Ag2LuGaSe4 (I-4)

Ag2LuGaSe4 was modelled from Ag2InGaSe4 (I-4) by replacing In by Lu.

Method
Structure relaxed by HSE06 in our DFT code. Relaxed separately: r2SCAN (our DFT code) and the machine-learned potential PET-MAD-S 1.6.

Computing times, on virtual CPUs of a shared AMD EPYC server
Method | k-points | One run
HSE06 (our DFT code) | 3×3×3 | 94 s on 1 CPU
r2SCAN (our DFT code) | 5×5×5 | 80 s on 1 CPU
SCAN (GPAW) | 5×5×5 | not given
PBE0 (our DFT code) | 3×3×3 | 97 s on 1 CPU
PET-MAD-S 1.6 | n/a | under 1 s on 1 CPU
One run is the wall time to compute the 8-atom cell from scratch, at fixed geometry with those k-points, plus any analysis of its bands, orbitals and charges, which differs between methods. Semilocal runs correct the energies, forces and stresses of HSE06 (our DFT code) and PBE0 (our DFT code) for a coarse k-mesh, and a single run's time leaves them out.

The HSE06 k-mesh is coarse, which can put its gap about 0.05 eV off.

Structure
The crystal is tetragonal (I-4). Its primitive cell in JSON:
{"lattice_angstrom": [[-3.0341, 3.0341, 5.9751], [3.0341, -3.0341, 5.9751], [3.0341, 3.0341, -5.9751]], "species": ["Ga", "Se", "Se", "Se", "Se", "Ag", "Ag", "Lu"], "fractional": [[0.75, 0.25, 0.5], [0.4013, 0.9042, 0.0389], [0.0958, 0.1347, 0.4971], [0.8653, 0.3624, 0.9611], [0.6376, 0.5987, 0.5029], [0.0, 0.0, 0.0], [0.25, 0.75, 0.5], [0.5, 0.5, 0.0]]}

Stability
At 0 K, HSE06 finds no imaginary vibration at the zone centre, though PBEsol in our DFT code finds a vibration that is very soft or unstable.

Properties
Property | HSE06 | r2SCAN | PET-MAD-S 1.6
Band gap (eV) | 2.18 | 1.63 | n/a
Formation energy (eV/atom) | −0.883 | −0.851 | −0.828
Volume per atom (Å³) | 27.50 | 27.10 | 26.91
Bulk modulus (GPa) | n/a | n/a | 50
Harmonic-mean electron mass (m_e) | n/a | 0.219 | n/a

In HSE06 the gap is indirect. PBE0 typically makes a semiconductor's gap 0.5 eV too wide. The hybrid PBE0 in our DFT code disagrees on the band gap, giving 2.83 eV. Local-orbital PBEsol in the program CP2K disagrees on the band gap, giving 1.02 eV.